Relaxed structures: Y3Ir2AgIn3

Films of Y3Ir2AgIn3 with (10-10) faces were cut to different thicknesses. Each has the bulk's composition, and bare surfaces. Indices refer to the conventional cell of the ordered crystal (P-62m). The in-plane lattice was held at the bulk's, and all atoms relaxed.

The (10-10) surface of Y3Ir2AgIn3 (P-62m), 6.6 Å film, relaxed in r2SCAN (VASP):
9
Lattice="3.8536 0 0 0 7.6594 0 0 0 18.4258" pbc="T T F"
Y 0 1.906 6.632
In 1.927 4.941 7.079
Ir 1.927 0.056 7.256
In 1.927 1.974 9.213
Ag 0 3.982 9.213
Y 0 7.045 9.213
Ir 1.927 0.056 11.17
In 1.927 4.941 11.347
Y 0 1.906 11.794

The (10-10) surface of Y3Ir2AgIn3 (P-62m), 6.6 Å film, relaxed in PBEsol (GPAW):
9
Lattice="3.8013 0 0 0 7.5804 0 0 0 18.4258" pbc="T T F"
Y 0 1.894 6.656
In 1.901 4.884 7.14
Ir 1.901 0.052 7.26
In 1.901 1.951 9.213
Ag 0 3.939 9.213
Y 0 6.982 9.213
Ir 1.901 0.052 11.166
In 1.901 4.884 11.286
Y 0 1.894 11.77

The (10-10) surface of Y3Ir2AgIn3 (P-62m), 13.1 Å film, relaxed in r2SCAN (VASP):
18
Lattice="3.8536 0 0 0 7.6594 0 0 0 24.999" pbc="T T F"
Y 0 1.765 6.609
In 1.927 4.908 6.882
Ir 1.927 7.628 7.307
Ag 0 3.942 8.973
In 1.927 1.921 9.258
Y 0 7.063 9.324
In 1.927 4.864 10.895
Ir 1.927 0.054 11.434
Y 0 2.322 11.925
Y 0 6.151 13.074
Ir 1.927 3.884 13.565
In 1.927 1.035 14.104
Y 0 3.233 15.675
In 1.927 5.751 15.741
Ag 0 0.112 16.026
Ir 1.927 3.798 17.692
In 1.927 1.079 18.117
Y 0 5.594 18.39

The (10-10) surface of Y3Ir2AgIn3 (P-62m), 13.1 Å film, relaxed in PBEsol (GPAW):
18
Lattice="3.8013 0 0 0 7.5804 0 0 0 24.999" pbc="T T F"
Y 0 1.768 6.664
In 1.901 4.854 6.966
Ir 1.901 7.552 7.343
Ag 0 3.898 9.014
In 1.901 1.897 9.29
Y 0 6.985 9.346
In 1.901 4.813 10.912
Ir 1.901 0.05 11.445
Y 0 2.295 11.925
Y 0 6.085 13.074
Ir 1.901 3.84 13.554
In 1.901 1.023 14.087
Y 0 3.195 15.653
In 1.901 5.688 15.709
Ag 0 0.108 15.986
Ir 1.901 3.762 17.656
In 1.901 1.064 18.033
Y 0 5.558 18.335

The (10-10) surface of Y3Ir2AgIn3 (P-62m), 19.7 Å film, relaxed in r2SCAN (VASP):
27
Lattice="3.8536 0 0 0 7.6594 0 0 0 31.5723" pbc="T T F"
Y 0 1.732 6.581
In 1.927 4.865 6.855
Ir 1.927 7.595 7.281
Ag 0 3.912 8.951
In 1.927 1.889 9.231
Y 0 7.032 9.296
In 1.927 4.846 10.87
Ir 1.927 0.021 11.413
Y 0 2.331 11.892
Y 0 6.108 13.041
Ir 1.927 3.894 13.58
In 1.927 1.082 14.017
Ag 0 0.057 15.786
Y 0 3.22 15.786
In 1.927 5.678 15.786
In 1.927 1.082 17.555
Ir 1.927 3.894 17.993
Y 0 6.108 18.531
Y 0 2.331 19.68
Ir 1.927 0.021 20.159
In 1.927 4.846 20.702
In 1.927 1.889 22.341
Y 0 7.032 22.276
Ag 0 3.912 22.622
Ir 1.927 7.595 24.291
In 1.927 4.865 24.717
Y 0 1.732 24.992

The (10-10) surface of Y3Ir2AgIn3 (P-62m), 19.7 Å film, relaxed in PBEsol (GPAW):
27
Lattice="3.8013 0 0 0 7.5804 0 0 0 31.5723" pbc="T T F"
Y 0 1.74 6.669
In 1.901 4.82 6.969
Ir 1.901 7.526 7.349
Ag 0 3.872 9.02
In 1.901 1.869 9.297
Y 0 6.958 9.352
In 1.901 4.794 10.919
Ir 1.901 0.018 11.452
Y 0 2.301 11.926
Y 0 6.043 13.076
Ir 1.901 3.847 13.598
In 1.901 1.065 14.036
Ag 0 0.049 15.786
Y 0 3.177 15.786
In 1.901 5.611 15.786
In 1.901 1.065 17.537
Ir 1.901 3.847 17.974
Y 0 6.043 18.497
Y 0 2.301 19.646
Ir 1.901 0.018 20.12
In 1.901 4.794 20.654
Y 0 6.958 22.22
In 1.901 1.869 22.276
Ag 0 3.872 22.553
Ir 1.901 7.526 24.223
In 1.901 4.82 24.603
Y 0 1.74 24.903
